Computed properties of Ba2Au2SnSbGe4 (Amm2)

Ba2Au2SnSbGe4 was modelled from BaPtSnGe2 (I4mm) by replacing 50% of the Sn by Sb in an ordered pattern, then replacing Pt by Au.

How was it computed?
The geometry is from r2SCAN (our DFT code, 500 eV cutoff) under symmetry constraints. Values from PBEsol (our DFT code) and the machine-learned potential PET-OMat-S follow a separate relaxation.

Computing times, on virtual CPUs of a shared AMD EPYC server
Method | k-points | One run
r2SCAN (our DFT code) | 6×6×5 | 2.4 min on 1 CPU
PBEsol (our DFT code) | 6×6×5 | 89 s on 1 CPU
mTASK (VASP) | 6×6×5 | not given
r2SCAN+rVV10 (our DFT code) | 6×6×5 | 89 s on 1 CPU
HSE06 (our DFT code) | 6×6×5 | 80 s on 8 CPUs
HSE03+SOC (our DFT code) | 6×6×5 | 9.1 min on 16 CPUs
PET-OMat-S | n/a | under 1 s on 1 CPU
One run is the wall time to compute the 10-atom cell from scratch, at fixed geometry with those k-points, plus any analysis of its bands, orbitals and charges, which differs between methods.

The density of states is a broadened average over interpolated bands, and can be 20% or more from the value at the Fermi level itself.

Where are the atoms?
data_Ba2Au2SnSbGe4
_symmetry_space_group_name_H-M 'Amm2'
_symmetry_Int_Tables_number 38
_cell_length_a 6.908
_cell_length_b 6.887
_cell_length_c 10.518
_cell_angle_alpha 90
_cell_angle_beta 90
_cell_angle_gamma 90
loop_
_atom_site_label
_atom_site_fract_x
_atom_site_fract_y
_atom_site_fract_z
Ge1 0.2539 0.2525 0.2491
Sb1 0 0 0.3855
Sn1 0.5 0 0.889
Ba1 0 0 0.0053
Ba2 0.5 0 0.4978
Au1 0.5 0 0.1517
Au2 0 0 0.6582

What is known of its stability?
At 0 K, r2SCAN finds no imaginary vibration at the zone centre.

What does the calculation predict?
Formation energy (eV/atom): r2SCAN gives −0.483, PBEsol gives −0.511, PET-OMat-S gives −0.464
Volume per atom (Å³): r2SCAN gives 25.02, PBEsol gives 24.24, PET-OMat-S gives 25.69
Bulk modulus (GPa): PBEsol gives 65, PET-OMat-S gives 55
Density of states at E_F (states/eV per atom): r2SCAN gives 0.29, PBEsol gives 0.32
Highest phonon at Γ (cm⁻¹): r2SCAN gives 189, PBEsol gives 196, PET-OMat-S gives 171

It has no band gap in r2SCAN. It has none in HSE06 or HSE03+SOC either.